Pb3Hg2ZnTe6 (Cm)

Pb3Hg2ZnTe6 was derived from Cd3Hg2ZnTe6 (Cm; itself made from HgTe by substitution) by replacing Cd by Pb.

Method
The geometry is from r2SCAN (VASP, 450 eV cutoff) under symmetry constraints. Single-point runs followed with the hybrid HSE06 (VASP). Values from PBEsol (GPAW) follow a separate relaxation.

Computing times, on virtual CPUs of a shared Intel Xeon server
Method | k-points | One run
r2SCAN (VASP) | 5×3×5 | not given
r2SCAN (GPAW) | 5×3×5 | 43 min on 8 CPUs
PBEsol (GPAW) | 5×3×5 | 8.4 min on 8 CPUs
SCAN (VASP) | 5×3×5 | not given
TM (VASP) | 5×3×5 | not given
HSE06 (VASP) | 3×2×3 | not given
One run is the wall time to compute the 12-atom cell from scratch, at fixed geometry with those k-points, plus any analysis of its bands, orbitals and charges, which differs between methods.

An atom moved by 1.5 Å as the cell relaxed, so its bonds may not be those that it was built with. A machine-learned potential finds that this structure, once disturbed, distorts and gains at least 28 meV per atom. Spin-orbit coupling is left out of the properties listed below, though the crystal holds Hg, Pb and Te.

Structure
The crystal is monoclinic (Cm). Its primitive cell in extended XYZ format, in Å:
12
Lattice="1.0072 -4.3761 0 -2.5945 -0.5971 -8.6887 10.3823 4.6934 0.331" pbc="T T T"
Zn 3.46 -1.508 -2.203
Pb 0.262 0.06 -0.367
Pb 2.473 -1.735 -6.252
Pb -1.061 -0.244 -4.501
Te 3.137 0.722 -7.889
Te 0.874 -2.103 -2.988
Te 7.532 -0.57 -6.054
Te 8.52 -0.343 -1.839
Te 3.915 0.901 -3.305
Te 0.185 -2.261 -8.276
Hg 5.489 1.263 -6.596
Hg 6.449 1.484 -2.379

Properties
Property | r2SCAN | HSE06 | PBEsol
Band gap (eV) | 0.91 | 1.16 | 0.41
Formation energy (eV/atom) | −0.305 | n/a | −0.185
Volume per atom (Å³) | 35.99 | n/a | 33.54
Harmonic-mean electron mass (m_e) | 0.403 | n/a | 0.315
Harmonic-mean hole mass (m_e) | 0.69 | n/a | 0.57

In r2SCAN the gap is indirect; the valence edge is mainly Te p. The machine-learned potential MACE-MPA-0 has no result, as it relaxes the crystal to another structure.